Relaxed structures: PbCdSn2Se4

Biaxial strain was applied to PbCdSn2Se4 in the (010) plane. Positive strain is tensile. Indices refer to the conventional cell of the ordered crystal (C2/m). On the hexagonal axes of the simpler crystal in which Cd and Pb aren't told apart, (010) is of the type {11-20}. The atoms and the rest of the lattice relaxed, so that the only stress is the imposed one.

PbCdSn2Se4 (C2/m), relaxed in HSE06:
{"group": "C2/m", "cell": {"a": 13.953, "b": 4.244, "c": 7.397, "beta": 100.4}, "sites": [["Cd", "2a", 0, 0, 0], ["Pb", "2d", 0, 0.5, 0.5], ["Se", "4i", 0.1196, 0.5, 0.8904], ["Se", "4i", 0.1237, 0, 0.3536], ["Sn", "4i", 0.246, 0.5, 0.24]]}

PbCdSn2Se4 (C2/m), relaxed in r2SCAN+rVV10:
{"group": "C2/m", "cell": {"a": 13.849, "b": 4.221, "c": 7.364, "beta": 100.46}, "sites": [["Cd", "2a", 0, 0, 0], ["Pb", "2d", 0, 0.5, 0.5], ["Se", "4i", 0.1189, 0.5, 0.8906], ["Se", "4i", 0.1249, 0, 0.3554], ["Sn", "4i", 0.2483, 0.5, 0.2425]]}

PbCdSn2Se4 (C2/m), -1.5% biaxial strain in the (010) plane, relaxed in HSE06:
{"group": "C2/m", "cell": {"a": 13.744, "b": 4.298, "c": 7.286, "beta": 100.4}, "sites": [["Cd", "2a", 0, 0, 0], ["Pb", "2d", 0, 0.5, 0.5], ["Se", "4i", 0.1205, 0.5, 0.8896], ["Se", "4i", 0.1234, 0, 0.3527], ["Sn", "4i", 0.248, 0.5, 0.2419]]}

PbCdSn2Se4 (C2/m), -1.5% biaxial strain in the (010) plane, relaxed in PBEsol:
{"group": "C2/m", "cell": {"a": 13.553, "b": 4.256, "c": 7.187, "beta": 100.1}, "sites": [["Cd", "2a", 0, 0, 0], ["Pb", "2d", 0, 0.5, 0.5], ["Se", "4i", 0.1188, 0.5, 0.8899], ["Se", "4i", 0.1258, 0, 0.3565], ["Sn", "4i", 0.2479, 0, 0.7539]]}

PbCdSn2Se4 (C2/m), -1.5% biaxial strain in the (010) plane, relaxed in r2SCAN:
{"group": "C2/m", "cell": {"a": 13.74, "b": 4.301, "c": 7.301, "beta": 100.55}, "sites": [["Cd", "2a", 0, 0, 0], ["Pb", "2d", 0, 0.5, 0.5], ["Se", "4i", 0.1205, 0.5, 0.89], ["Se", "4i", 0.1233, 0, 0.352], ["Sn", "4i", 0.2482, 0.5, 0.2421]]}

PbCdSn2Se4 (C2/m), -1.5% biaxial strain in the (010) plane, relaxed in r2SCAN+rVV10:
{"group": "C2/m", "cell": {"a": 13.641, "b": 4.277, "c": 7.254, "beta": 100.46}, "sites": [["Cd", "2a", 0, 0, 0], ["Pb", "2d", 0, 0.5, 0.5], ["Se", "4i", 0.1199, 0.5, 0.89], ["Se", "4i", 0.1244, 0, 0.354], ["Sn", "4i", 0.2499, 0.5, 0.2439]]}

PbCdSn2Se4 (C2/m), +1.5% biaxial strain in the (010) plane, relaxed in HSE06:
{"group": "C2/m", "cell": {"a": 14.163, "b": 4.197, "c": 7.508, "beta": 100.4}, "sites": [["Cd", "2a", 0, 0, 0], ["Pb", "2d", 0, 0.5, 0.5], ["Se", "4i", 0.1188, 0.5, 0.8914], ["Se", "4i", 0.1232, 0, 0.3533], ["Sn", "4i", 0.2431, 0.5, 0.2371]]}

PbCdSn2Se4 (C2/m), +1.5% biaxial strain in the (010) plane, relaxed in PBEsol:
{"group": "C2/m", "cell": {"a": 13.966, "b": 4.144, "c": 7.406, "beta": 100.1}, "sites": [["Cd", "2a", 0, 0, 0], ["Pb", "2d", 0, 0.5, 0.5], ["Se", "4i", 0.1166, 0.5, 0.8904], ["Se", "4i", 0.1276, 0, 0.3619], ["Sn", "4i", 0.2499, 0.5, 0.2447]]}

PbCdSn2Se4 (C2/m), +1.5% biaxial strain in the (010) plane, relaxed in r2SCAN:
{"group": "C2/m", "cell": {"a": 14.159, "b": 4.2, "c": 7.523, "beta": 100.55}, "sites": [["Cd", "2a", 0, 0, 0], ["Pb", "2d", 0, 0.5, 0.5], ["Se", "4i", 0.1191, 0.5, 0.8917], ["Se", "4i", 0.1226, 0, 0.3516], ["Sn", "4i", 0.2432, 0.5, 0.237]]}

PbCdSn2Se4 (C2/m), +1.5% biaxial strain in the (010) plane, relaxed in r2SCAN+rVV10:
{"group": "C2/m", "cell": {"a": 14.056, "b": 4.169, "c": 7.475, "beta": 100.46}, "sites": [["Cd", "2a", 0, 0, 0], ["Pb", "2d", 0, 0.5, 0.5], ["Se", "4i", 0.1179, 0.5, 0.8914], ["Se", "4i", 0.1251, 0, 0.3566], ["Sn", "4i", 0.2461, 0.5, 0.2406]]}

PbCdSn2Se4 (C2/m), +3% biaxial strain in the (010) plane, relaxed in HSE06:
{"group": "C2/m", "cell": {"a": 14.372, "b": 4.162, "c": 7.619, "beta": 100.4}, "sites": [["Cd", "2a", 0, 0, 0], ["Pb", "2d", 0, 0.5, 0.5], ["Se", "4i", 0.119, 0.5, 0.8925], ["Se", "4i", 0.1209, 0, 0.3492], ["Sn", "4i", 0.2388, 0.5, 0.2321]]}

PbCdSn2Se4 (C2/m), +3% biaxial strain in the (010) plane, relaxed in PBEsol:
{"group": "C2/m", "cell": {"a": 14.172, "b": 4.093, "c": 7.516, "beta": 100.1}, "sites": [["Cd", "2a", 0, 0, 0], ["Pb", "2d", 0, 0.5, 0.5], ["Se", "4i", 0.1154, 0.5, 0.8908], ["Se", "4i", 0.1287, 0, 0.3656], ["Sn", "4i", 0.2485, 0.5, 0.2441]]}

PbCdSn2Se4 (C2/m), +3% biaxial strain in the (010) plane, relaxed in r2SCAN:
{"group": "C2/m", "cell": {"a": 14.368, "b": 4.164, "c": 7.634, "beta": 100.55}, "sites": [["Cd", "2a", 0, 0, 0], ["Pb", "2d", 0, 0.5, 0.5], ["Se", "4i", 0.1193, 0.5, 0.8928], ["Se", "4i", 0.1201, 0, 0.3474], ["Sn", "4i", 0.2389, 0.5, 0.232]]}

PbCdSn2Se4 (C2/m), +3% biaxial strain in the (010) plane, relaxed in r2SCAN+rVV10:
{"group": "C2/m", "cell": {"a": 14.264, "b": 4.125, "c": 7.585, "beta": 100.46}, "sites": [["Cd", "2a", 0, 0, 0], ["Pb", "2d", 0, 0.5, 0.5], ["Se", "4i", 0.1173, 0.5, 0.8924], ["Se", "4i", 0.1246, 0, 0.3564], ["Sn", "4i", 0.2429, 0.5, 0.2376]]}

PbCdSn2Se4 (C2/m), +3% biaxial strain in the (010) plane, other dimensions held, relaxed in HSE06:
{"group": "C2/m", "cell": {"a": 14.372, "b": 4.244, "c": 7.619, "beta": 100.4}, "sites": [["Cd", "2a", 0, 0, 0], ["Pb", "2d", 0, 0.5, 0.5], ["Se", "4i", 0.1154, 0, 0.3379], ["Se", "4i", 0.1229, 0.5, 0.8903], ["Sn", "4i", 0.2374, 0.5, 0.2275]]}

PbCdSn2Se4 (C2/m), +3% biaxial strain in the (010) plane, other dimensions held, relaxed in PBEsol:
{"group": "C2/m", "cell": {"a": 14.172, "b": 4.198, "c": 7.516, "beta": 100.1}, "sites": [["Cd", "2a", 0, 0, 0], ["Pb", "2d", 0, 0.5, 0.5], ["Se", "4i", 0.1167, 0.5, 0.8911], ["Se", "4i", 0.1261, 0, 0.3595], ["Sn", "4i", 0.2463, 0.5, 0.2413]]}

PbCdSn2Se4 (C2/m), +3% biaxial strain in the (010) plane, other dimensions held, relaxed in r2SCAN:
{"group": "C2/m", "cell": {"a": 14.368, "b": 4.248, "c": 7.634, "beta": 100.55}, "sites": [["Cd", "2a", 0, 0, 0], ["Pb", "2d", 0, 0.5, 0.5], ["Se", "4i", 0.1155, 0, 0.338], ["Se", "4i", 0.1226, 0.5, 0.8912], ["Sn", "4i", 0.2378, 0.5, 0.2283]]}

PbCdSn2Se4 (C2/m), +3% biaxial strain in the (010) plane, other dimensions held, relaxed in r2SCAN+rVV10:
{"group": "C2/m", "cell": {"a": 14.264, "b": 4.221, "c": 7.585, "beta": 100.46}, "sites": [["Cd", "2a", 0, 0, 0], ["Pb", "2d", 0, 0.5, 0.5], ["Se", "4i", 0.1198, 0, 0.3464], ["Se", "4i", 0.12, 0.5, 0.892], ["Sn", "4i", 0.2405, 0.5, 0.2332]]}
